Relaxed structures: CrO2

Films of CrO2 with (001) faces were cut to different thicknesses. Each has the bulk's composition, and bare surfaces. The in-plane lattice was held at the bulk's, and all atoms relaxed.

The (001) surface of CrO2 (P42/mnm), 5.8 Å film, spin-polarized, relaxed in PBEsol (Quantum ESPRESSO):
12
Lattice="4.3966 0 0 0 4.3966 0 0 0 17.3358" pbc="T T F"
O 3.233 1.164 6.336
O 1.164 3.233 6.336
Cr 0 0 6.847
Cr 2.198 2.198 7.661
O 0.873 0.873 8.047
O 3.523 3.523 8.047
O 3.072 1.325 9.289
O 1.325 3.072 9.289
Cr 0 0 9.675
Cr 2.198 2.198 10.488
O 1.034 1.034 11
O 3.362 3.362 11

The (001) surface of CrO2 (P42/mnm), 7.2 Å film, spin-polarized, relaxed in PBEsol (Quantum ESPRESSO):
15
Lattice="4.3966 0 0 0 4.3966 0 0 0 18.781" pbc="T T F"
O 3.237 1.16 6.269
O 1.16 3.237 6.269
Cr 0 0 6.703
O 0.87 0.87 7.948
Cr 2.198 2.198 7.852
O 3.526 3.526 7.948
Cr 0 0 9.391
O 3.057 1.339 9.391
O 1.339 3.057 9.391
O 0.87 0.87 10.833
O 3.526 3.526 10.833
Cr 2.198 2.198 10.929
Cr 0 0 12.078
O 3.237 1.16 12.512
O 1.16 3.237 12.512
